Relaxed structures from a DFT study of Ga on Al's site in AlSb (F-43m)

They can include metastable forms and reference structures, such as a clean host or a free molecule. Learned potentials proposed many of the starting structures, and made any amorphous part.

A periodic cell (Al26GaSb27), relaxed in r2SCAN+rVV10:
54
Lattice="9.2372 0 -9.2372 0 9.2372 -9.2372 9.2372 9.2372 0" pbc="T T T"
Sb 10.777 10.778 -16.933
Sb 13.86 13.859 -16.934
Sb 16.946 16.945 -16.946
Al 9.238 6.162 -15.396
Al 12.317 15.393 -15.395
Al 15.398 18.469 -15.399
Sb 10.775 7.701 -13.852
Sb 7.694 10.777 -13.857
Sb 13.858 10.777 -13.853
Sb 10.778 13.857 -13.855
Sb 16.935 13.858 -13.856
Sb 13.856 16.935 -13.856
Al 12.315 6.158 -12.314
Al 3.078 9.233 -12.312
Al 9.235 9.239 -12.314
Al 12.317 12.314 -12.316
Al 9.241 15.396 -12.311
Al 15.395 15.393 -12.316
Sb 10.774 4.621 -10.775
Sb 7.694 7.7 -10.777
Sb 13.854 7.698 -10.774
Sb 4.617 10.779 -10.776
Sb 10.777 10.779 -10.775
Sb 16.936 10.775 -10.777
Sb 7.699 13.857 -10.776
Sb 13.852 13.859 -10.776
Sb 10.767 16.945 -10.765
Ga 9.24 0.014 -9.235
Al 12.315 3.081 -9.236
Al 3.077 6.162 -9.234
Al 9.236 6.162 -9.237
Al 6.158 9.239 -9.236
Al 12.316 9.238 -9.235
Al 9.24 12.318 -9.234
Al 15.395 12.315 -9.239
Al 6.163 15.398 -9.237
Sb 7.697 4.62 -7.701
Sb 4.621 7.7 -7.696
Sb 10.778 7.698 -7.696
Sb 7.699 10.778 -7.697
Sb 13.857 10.778 -7.696
Sb 10.779 13.859 -7.694
Al 3.08 3.077 -6.156
Al 9.234 3.079 -6.158
Al 6.159 6.155 -6.158
Al 3.078 9.234 -6.156
Al 9.238 9.235 -6.157
Al 6.159 12.314 -6.157
Sb 4.618 4.62 -4.617
Sb 7.7 7.695 -4.618
Sb 10.778 10.775 -4.618
Al 0.002 3.077 -3.079
Al 6.158 3.078 -3.078
Al 6.16 9.23 -3.077

A periodic cell (Al26GaSb27, charge -2), relaxed in r2SCAN+rVV10:
54
Lattice="9.2372 0 -9.2372 0 9.2372 -9.2372 9.2372 9.2372 0" pbc="T T T"
Al 12.215 12.224 -18.389
Al 15.397 15.4 -18.388
Sb 10.516 10.569 -17.198
Sb 13.806 13.807 -16.94
Sb 16.919 16.963 -16.867
Al 12.205 9.366 -15.506
Al 9.328 12.227 -15.494
Al 9.22 6.183 -15.375
Al 15.369 12.324 -15.37
Al 12.336 15.37 -15.375
Al 6.168 9.249 -15.349
Sb 10.801 7.735 -13.867
Sb 13.838 10.747 -13.871
Sb 10.772 13.814 -13.898
Sb 7.722 10.826 -13.845
Sb 16.949 13.845 -13.838
Sb 13.873 16.938 -13.835
Al 9.249 3.088 -12.28
Al 6.176 6.154 -12.299
Al 12.34 6.221 -12.285
Al 3.122 9.247 -12.303
Al 9.248 9.252 -12.317
Al 15.452 9.33 -12.26
Al 12.342 12.327 -12.34
Al 6.198 12.357 -12.277
Al 9.323 15.408 -12.307
Sb 10.817 4.638 -10.763
Sb 7.714 7.71 -10.763
Sb 4.631 10.824 -10.754
Sb 10.796 10.797 -10.768
Sb 13.874 13.849 -10.761
Sb 10.84 16.971 -10.78
Sb 13.894 7.741 -10.732
Sb 17.034 10.811 -10.673
Sb 7.736 13.901 -10.739
Al 3.1 6.186 -9.253
Al 6.192 3.091 -9.223
Al 9.251 6.154 -9.222
Al 6.158 9.251 -9.227
Al 12.329 9.258 -9.211
Al 9.255 12.329 -9.219
Sb 7.712 4.638 -7.654
Sb 4.609 7.737 -7.67
Sb 10.798 7.705 -7.679
Sb 7.706 10.797 -7.679
Sb 13.869 10.806 -7.664
Sb 10.789 13.896 -7.686
Al 3.102 3.129 -6.134
Al 6.191 6.222 -6.132
Al 9.264 9.258 -6.148
Sb 4.652 4.671 -4.586
Sb 7.744 7.744 -4.581
Sb 10.809 10.805 -4.603
Ga 8.135 8.071 -1.094

A periodic cell (Al26GaSb27, charge -1, atomic moments summing to 0.2 μB), relaxed in r2SCAN+rVV10:
54
Lattice="9.2372 0 -9.2372 0 9.2372 -9.2372 9.2372 9.2372 0" pbc="T T T"
Sb 10.757 10.776 -16.952
Sb 13.847 13.844 -16.946
Sb 16.922 16.944 -16.946
Al 12.311 15.373 -15.398
Al 15.386 18.454 -15.4
Sb 10.766 7.696 -13.869
Sb 7.685 10.771 -13.864
Sb 13.844 10.77 -13.867
Sb 10.764 13.846 -13.862
Sb 16.93 13.849 -13.866
Sb 13.85 16.923 -13.861
Al 9.229 9.226 -12.323
Al 6.151 12.3 -12.323
Al 12.307 12.301 -12.322
Al 15.392 15.377 -12.321
Al 12.311 18.453 -12.325
Sb 10.769 4.623 -10.786
Sb 7.691 7.694 -10.783
Sb 13.848 7.694 -10.786
Sb 4.61 10.771 -10.788
Sb 10.77 10.772 -10.781
Sb 16.923 10.782 -10.785
Sb 7.685 13.856 -10.786
Sb 13.845 13.85 -10.782
Sb 10.765 16.943 -10.789
Al 12.302 15.39 -9.251
Al 9.233 6.152 -9.241
Al 6.152 9.225 -9.244
Al 12.311 9.225 -9.241
Al 9.227 12.307 -9.246
Al 15.39 12.304 -9.239
Sb 7.687 4.625 -7.704
Sb 4.606 7.696 -7.707
Sb 10.776 7.694 -7.698
Sb 7.693 10.772 -7.704
Sb 13.85 10.774 -7.7
Sb 10.768 13.857 -7.707
Al 9.22 3.063 -6.17
Al 6.147 6.149 -6.165
Al 3.06 9.228 -6.176
Al 9.233 9.226 -6.162
Al 6.152 12.301 -6.167
Al 12.306 12.304 -6.167
Al 9.223 15.389 -6.172
Sb 4.61 4.614 -4.626
Sb 7.688 7.696 -4.625
Sb 10.775 10.774 -4.623
Al 3.069 6.148 -3.09
Al 9.23 6.148 -3.086
Al 6.152 9.226 -3.083
Al 9.234 12.303 -3.083
Al 3.065 3.061 -0.015
Al 6.149 6.147 -0.004
Ga 9.22 9.228 -0.015

A periodic cell (Al63GaSb64), relaxed in r2SCAN+rVV10:
128
Lattice="-12.3163 0 12.3163 0 12.3163 12.3163 -12.3163 12.3163 0" pbc="T T T"
Al -6.156 3.077 3.081
Al -0.008 3.078 3.074
Al -9.236 6.161 3.089
Al -12.314 9.244 3.081
Al -9.24 12.316 3.079
Sb -4.624 4.628 4.615
Sb -7.698 7.709 4.621
Sb -10.78 10.784 4.625
Sb -13.866 13.858 4.615
Al -3.091 3.08 6.152
Al -12.317 6.156 6.159
Al -6.165 6.162 6.159
Al -9.241 9.242 6.163
Al -3.078 9.224 6.159
Al -12.323 12.325 6.159
Al -6.155 12.31 6.162
Al -9.24 15.393 6.154
Sb -7.707 4.622 7.696
Sb -10.786 7.703 7.699
Sb -4.626 7.696 7.703
Sb -13.866 10.786 7.696
Sb -7.703 10.78 7.705
Sb -16.945 13.86 7.695
Sb -10.783 13.864 7.7
Sb -13.861 16.932 7.687
Al -6.165 3.085 9.236
Al -9.246 6.16 9.236
Al -3.076 6.158 9.233
Al -18.468 9.232 9.236
Al -12.325 9.246 9.234
Al -6.166 9.234 9.243
Al -21.551 12.312 9.241
Al -15.401 12.328 9.238
Al -9.243 12.324 9.239
Al -3.073 12.305 9.238
Al -12.319 15.406 9.239
Al -6.161 15.384 9.237
Al -9.232 18.47 9.239
Al -12.309 21.553 9.242
Sb -10.784 4.621 10.777
Sb -13.862 7.705 10.773
Sb -7.707 7.693 10.782
Sb -16.941 10.788 10.774
Sb -10.784 10.784 10.775
Sb -4.62 10.773 10.778
Sb -20.02 13.863 10.777
Sb -13.857 13.866 10.778
Sb -7.706 13.858 10.786
Sb -16.936 16.94 10.771
Sb -10.775 16.939 10.783
Sb -13.851 20.012 10.775
Ga -12.316 0.004 12.314
Al -9.248 3.078 12.316
Al -12.319 6.168 12.313
Al -6.157 6.159 12.316
Al -21.549 9.242 12.321
Al -15.402 9.245 12.311
Al -9.238 9.248 12.315
Al -3.072 9.239 12.313
Al -18.475 12.329 12.318
Al -12.317 12.326 12.319
Al -6.152 12.322 12.315
Al -15.394 15.407 12.317
Al -9.236 15.404 12.326
Al -12.31 18.482 12.322
Al -6.157 18.472 12.314
Sb -13.856 4.621 13.846
Sb -16.937 7.701 13.849
Sb -13.844 23.101 13.846
Sb -10.775 7.704 13.853
Sb -20.009 10.784 13.858
Sb -13.86 10.782 13.851
Sb -7.69 10.782 13.852
Sb -23.104 13.847 13.853
Sb -16.932 13.866 13.857
Sb -10.772 13.86 13.863
Sb -4.613 13.861 13.855
Sb -20.011 16.927 13.852
Sb -13.849 16.94 13.859
Sb -7.693 16.942 13.866
Sb -16.93 20.013 13.854
Sb -10.77 20.021 13.864
Al -15.398 6.158 15.386
Al -9.237 6.154 15.387
Al -18.47 9.241 15.396
Al -12.321 9.239 15.391
Al -6.159 9.232 15.392
Al -15.396 12.32 15.396
Al -9.236 12.311 15.396
Al -3.077 12.314 15.388
Al -18.473 15.396 15.401
Al -12.314 15.398 15.401
Al -15.393 18.475 15.397
Sb -13.854 7.691 16.929
Sb -16.926 10.774 16.94
Sb -10.773 10.766 16.934
Sb -13.847 13.848 16.937
Sb -7.693 13.847 16.934
Sb -20.012 13.851 16.937
Sb -23.094 16.932 16.928
Sb -16.925 16.93 16.939
Sb -10.772 16.931 16.945
Sb -20.01 20.001 16.931
Sb -13.854 20.016 16.936
Sb -16.933 23.088 16.929
Al -12.314 6.156 18.473
Al -12.312 12.305 18.476
Al -15.388 15.386 18.476
Al -9.233 15.385 18.476
Al -18.473 18.464 18.474
Al -21.548 21.543 18.472
Al -15.398 21.551 18.476
Al -18.473 24.624 18.474
Sb -13.853 10.763 20.013
Sb -16.93 13.849 20.017
Sb -10.774 13.846 20.015
Sb -20.014 16.925 20.013
Sb -13.852 16.928 20.015
Sb -23.088 20.01 20.016
Sb -16.933 20.002 20.012
Sb -20.013 23.083 20.015
Al -12.312 15.388 21.555
Al -15.392 18.468 21.553
Sb -13.85 13.846 23.096
Sb -16.938 16.929 23.085
Sb -20.012 20.015 23.093
Sb -23.097 23.1 23.105
Al -15.392 15.394 24.626

A periodic cell (Al26GaSb27), relaxed in HSE06:
54
Lattice="9.2372 0 -9.2372 0 9.2372 -9.2372 9.2372 9.2372 0" pbc="T T T"
Sb 10.777 10.778 -16.933
Sb 13.86 13.859 -16.934
Sb 16.946 16.945 -16.946
Al 9.238 6.162 -15.396
Al 12.317 15.393 -15.395
Al 15.398 18.469 -15.399
Sb 10.775 7.701 -13.852
Sb 7.694 10.777 -13.857
Sb 13.858 10.777 -13.853
Sb 10.778 13.857 -13.855
Sb 16.935 13.858 -13.856
Sb 13.856 16.935 -13.856
Al 12.315 6.158 -12.314
Al 3.078 9.233 -12.312
Al 9.235 9.239 -12.314
Al 12.317 12.314 -12.316
Al 9.241 15.396 -12.311
Al 15.395 15.393 -12.316
Sb 10.774 4.621 -10.775
Sb 7.694 7.7 -10.777
Sb 13.854 7.698 -10.774
Sb 4.617 10.779 -10.776
Sb 10.777 10.779 -10.775
Sb 16.936 10.775 -10.777
Sb 7.699 13.857 -10.776
Sb 13.852 13.859 -10.776
Sb 10.767 16.945 -10.765
Ga 9.24 0.014 -9.235
Al 12.315 3.081 -9.236
Al 3.077 6.162 -9.234
Al 9.236 6.162 -9.237
Al 6.158 9.239 -9.236
Al 12.316 9.238 -9.235
Al 9.24 12.318 -9.234
Al 15.395 12.315 -9.239
Al 6.163 15.398 -9.237
Sb 7.697 4.62 -7.701
Sb 4.621 7.7 -7.696
Sb 10.778 7.698 -7.696
Sb 7.699 10.778 -7.697
Sb 13.857 10.778 -7.696
Sb 10.779 13.859 -7.694
Al 3.08 3.077 -6.156
Al 9.234 3.079 -6.158
Al 6.159 6.155 -6.158
Al 3.078 9.234 -6.156
Al 9.238 9.235 -6.157
Al 6.159 12.314 -6.157
Sb 4.618 4.62 -4.617
Sb 7.7 7.695 -4.618
Sb 10.778 10.775 -4.618
Al 0.002 3.077 -3.079
Al 6.158 3.078 -3.078
Al 6.16 9.23 -3.077

A periodic cell (Al26GaSb27, charge -1, net moment 1 μB), relaxed in HSE06:
54
Lattice="9.2372 0 -9.2372 0 9.2372 -9.2372 9.2372 9.2372 0" pbc="T T T"
Sb 10.757 10.776 -16.952
Sb 13.847 13.844 -16.946
Sb 16.922 16.944 -16.946
Al 12.311 15.373 -15.398
Al 15.386 18.454 -15.4
Sb 10.766 7.696 -13.869
Sb 7.685 10.771 -13.864
Sb 13.844 10.77 -13.867
Sb 10.764 13.846 -13.862
Sb 16.93 13.849 -13.866
Sb 13.85 16.923 -13.861
Al 9.229 9.226 -12.323
Al 6.151 12.3 -12.323
Al 12.307 12.301 -12.322
Al 15.392 15.377 -12.321
Al 12.311 18.453 -12.325
Sb 10.769 4.623 -10.786
Sb 7.691 7.694 -10.783
Sb 13.848 7.694 -10.786
Sb 4.61 10.771 -10.788
Sb 10.77 10.772 -10.781
Sb 16.923 10.782 -10.785
Sb 7.685 13.856 -10.786
Sb 13.845 13.85 -10.782
Sb 10.765 16.943 -10.789
Al 12.302 15.39 -9.251
Al 9.233 6.152 -9.241
Al 6.152 9.225 -9.244
Al 12.311 9.225 -9.241
Al 9.227 12.307 -9.246
Al 15.39 12.304 -9.239
Sb 7.687 4.625 -7.704
Sb 4.606 7.696 -7.707
Sb 10.776 7.694 -7.698
Sb 7.693 10.772 -7.704
Sb 13.85 10.774 -7.7
Sb 10.768 13.857 -7.707
Al 9.22 3.063 -6.17
Al 6.147 6.149 -6.165
Al 3.06 9.228 -6.176
Al 9.233 9.226 -6.162
Al 6.152 12.301 -6.167
Al 12.306 12.304 -6.167
Al 9.223 15.389 -6.172
Sb 4.61 4.614 -4.626
Sb 7.688 7.696 -4.625
Sb 10.775 10.774 -4.623
Al 3.069 6.148 -3.09
Al 9.23 6.148 -3.086
Al 6.152 9.226 -3.083
Al 9.234 12.303 -3.083
Al 3.065 3.061 -0.015
Al 6.149 6.147 -0.004
Ga 9.22 9.228 -0.015

A periodic cell (Al26GaSb27, charge -2), relaxed in HSE06:
54
Lattice="9.2372 0 -9.2372 0 9.2372 -9.2372 9.2372 9.2372 0" pbc="T T T"
Al 12.207 12.214 -18.359
Al 15.403 15.406 -18.382
Sb 10.501 10.544 -17.211
Sb 13.811 13.813 -16.942
Sb 16.92 16.967 -16.86
Al 12.201 9.388 -15.512
Al 9.356 12.218 -15.504
Al 9.219 6.185 -15.377
Al 6.167 9.246 -15.351
Al 15.367 12.323 -15.372
Al 12.335 15.369 -15.375
Sb 10.807 7.744 -13.879
Sb 13.84 10.746 -13.869
Sb 7.73 10.829 -13.862
Sb 10.769 13.819 -13.896
Sb 16.95 13.845 -13.841
Sb 13.874 16.937 -13.834
Al 9.243 3.089 -12.277
Al 6.178 6.152 -12.297
Al 12.327 6.217 -12.285
Al 3.121 9.245 -12.303
Al 9.248 9.254 -12.324
Al 15.458 9.339 -12.255
Al 6.194 12.341 -12.282
Al 12.34 12.326 -12.343
Al 9.329 15.413 -12.301
Sb 10.822 4.622 -10.752
Sb 7.715 7.715 -10.759
Sb 10.795 10.796 -10.768
Sb 13.872 13.849 -10.76
Sb 10.848 16.973 -10.779
Sb 13.9 7.736 -10.74
Sb 4.614 10.829 -10.747
Sb 17.034 10.82 -10.672
Sb 7.725 13.904 -10.749
Al 3.099 6.186 -9.253
Al 6.195 3.093 -9.228
Al 9.252 6.148 -9.223
Al 6.15 9.255 -9.226
Al 12.332 9.254 -9.215
Al 9.25 12.334 -9.225
Sb 7.723 4.624 -7.651
Sb 4.598 7.745 -7.666
Sb 10.794 7.705 -7.68
Sb 7.706 10.796 -7.68
Sb 13.874 10.806 -7.669
Sb 10.79 13.894 -7.684
Al 3.102 3.124 -6.134
Al 6.191 6.217 -6.144
Al 9.261 9.255 -6.142
Sb 4.651 4.672 -4.585
Sb 7.736 7.738 -4.575
Sb 10.805 10.806 -4.597
Ga 8.157 8.097 -1.074

A periodic cell (Al26GaSb27), relaxed in DD-RSH-CAM:
54
Lattice="9.2372 0 -9.2372 0 9.2372 -9.2372 9.2372 9.2372 0" pbc="T T T"
Sb 10.777 10.778 -16.933
Sb 13.86 13.859 -16.934
Sb 16.946 16.945 -16.946
Al 9.238 6.162 -15.396
Al 12.317 15.393 -15.395
Al 15.398 18.469 -15.399
Sb 10.775 7.701 -13.852
Sb 7.694 10.777 -13.857
Sb 13.858 10.777 -13.853
Sb 10.778 13.857 -13.855
Sb 16.935 13.858 -13.856
Sb 13.856 16.935 -13.856
Al 12.315 6.158 -12.314
Al 3.078 9.233 -12.312
Al 9.235 9.239 -12.314
Al 12.317 12.314 -12.316
Al 9.241 15.396 -12.311
Al 15.395 15.393 -12.316
Sb 10.774 4.621 -10.775
Sb 7.694 7.7 -10.777
Sb 13.854 7.698 -10.774
Sb 4.617 10.779 -10.776
Sb 10.777 10.779 -10.775
Sb 16.936 10.775 -10.777
Sb 7.699 13.857 -10.776
Sb 13.852 13.859 -10.776
Sb 10.767 16.945 -10.765
Ga 9.24 0.014 -9.235
Al 12.315 3.081 -9.236
Al 3.077 6.162 -9.234
Al 9.236 6.162 -9.237
Al 6.158 9.239 -9.236
Al 12.316 9.238 -9.235
Al 9.24 12.318 -9.234
Al 15.395 12.315 -9.239
Al 6.163 15.398 -9.237
Sb 7.697 4.62 -7.701
Sb 4.621 7.7 -7.696
Sb 10.778 7.698 -7.696
Sb 7.699 10.778 -7.697
Sb 13.857 10.778 -7.696
Sb 10.779 13.859 -7.694
Al 3.08 3.077 -6.156
Al 9.234 3.079 -6.158
Al 6.159 6.155 -6.158
Al 3.078 9.234 -6.156
Al 9.238 9.235 -6.157
Al 6.159 12.314 -6.157
Sb 4.618 4.62 -4.617
Sb 7.7 7.695 -4.618
Sb 10.778 10.775 -4.618
Al 0.002 3.077 -3.079
Al 6.158 3.078 -3.078
Al 6.16 9.23 -3.077

A periodic cell (Al26GaSb27, charge -1, net moment 1 μB), relaxed in DD-RSH-CAM:
54
Lattice="9.2372 0 -9.2372 0 9.2372 -9.2372 9.2372 9.2372 0" pbc="T T T"
Sb 10.757 10.776 -16.952
Sb 13.847 13.844 -16.946
Sb 16.922 16.944 -16.946
Al 12.311 15.373 -15.398
Al 15.386 18.454 -15.4
Sb 10.766 7.696 -13.869
Sb 7.685 10.771 -13.864
Sb 13.844 10.77 -13.867
Sb 10.764 13.846 -13.862
Sb 16.93 13.849 -13.866
Sb 13.85 16.923 -13.861
Al 9.229 9.226 -12.323
Al 6.151 12.3 -12.323
Al 12.307 12.301 -12.322
Al 15.392 15.377 -12.321
Al 12.311 18.453 -12.325
Sb 10.769 4.623 -10.786
Sb 7.691 7.694 -10.783
Sb 13.848 7.694 -10.786
Sb 4.61 10.771 -10.788
Sb 10.77 10.772 -10.781
Sb 16.923 10.782 -10.785
Sb 7.685 13.856 -10.786
Sb 13.845 13.85 -10.782
Sb 10.765 16.943 -10.789
Al 12.302 15.39 -9.251
Al 9.233 6.152 -9.241
Al 6.152 9.225 -9.244
Al 12.311 9.225 -9.241
Al 9.227 12.307 -9.246
Al 15.39 12.304 -9.239
Sb 7.687 4.625 -7.704
Sb 4.606 7.696 -7.707
Sb 10.776 7.694 -7.698
Sb 7.693 10.772 -7.704
Sb 13.85 10.774 -7.7
Sb 10.768 13.857 -7.707
Al 9.22 3.063 -6.17
Al 6.147 6.149 -6.165
Al 3.06 9.228 -6.176
Al 9.233 9.226 -6.162
Al 6.152 12.301 -6.167
Al 12.306 12.304 -6.167
Al 9.223 15.389 -6.172
Sb 4.61 4.614 -4.626
Sb 7.688 7.696 -4.625
Sb 10.775 10.774 -4.623
Al 3.069 6.148 -3.09
Al 9.23 6.148 -3.086
Al 6.152 9.226 -3.083
Al 9.234 12.303 -3.083
Al 3.065 3.061 -0.015
Al 6.149 6.147 -0.004
Ga 9.22 9.228 -0.015

A periodic cell (Al26GaSb27, charge -2), relaxed in DD-RSH-CAM:
54
Lattice="9.2372 0 -9.2372 0 9.2372 -9.2372 9.2372 9.2372 0" pbc="T T T"
Al 12.201 12.208 -18.356
Al 15.402 15.405 -18.379
Sb 10.485 10.529 -17.227
Sb 13.807 13.81 -16.943
Sb 16.922 16.971 -16.858
Al 12.195 9.393 -15.518
Al 9.36 12.212 -15.509
Al 9.221 6.185 -15.376
Al 15.366 12.323 -15.372
Al 12.335 15.368 -15.375
Al 6.167 9.249 -15.348
Sb 10.809 7.747 -13.881
Sb 13.838 10.743 -13.87
Sb 7.733 10.832 -13.863
Sb 10.768 13.816 -13.899
Sb 16.951 13.845 -13.842
Sb 13.874 16.938 -13.834
Al 9.246 3.09 -12.277
Al 6.179 6.152 -12.297
Al 12.328 6.218 -12.284
Al 3.123 9.248 -12.304
Al 9.248 9.254 -12.325
Al 15.459 9.343 -12.253
Al 6.195 12.342 -12.281
Al 12.34 12.326 -12.344
Al 9.332 15.412 -12.302
Sb 10.824 4.621 -10.751
Sb 7.716 7.716 -10.758
Sb 10.795 10.797 -10.769
Sb 13.871 13.848 -10.759
Sb 10.85 16.977 -10.778
Sb 13.903 7.738 -10.739
Sb 4.614 10.832 -10.744
Sb 17.04 10.822 -10.666
Sb 7.725 13.908 -10.748
Al 3.1 6.186 -9.251
Al 6.195 3.094 -9.225
Al 9.252 6.147 -9.223
Al 6.15 9.255 -9.226
Al 12.331 9.253 -9.216
Al 9.249 12.333 -9.226
Sb 4.596 7.747 -7.663
Sb 10.794 7.704 -7.68
Sb 7.706 10.797 -7.679
Sb 13.874 10.806 -7.669
Sb 10.789 13.894 -7.685
Sb 7.725 4.623 -7.648
Al 3.103 3.124 -6.133
Al 6.191 6.218 -6.143
Al 9.26 9.254 -6.143
Sb 4.652 4.672 -4.584
Sb 7.737 7.739 -4.572
Sb 10.805 10.806 -4.598
Ga 8.156 8.096 -1.074
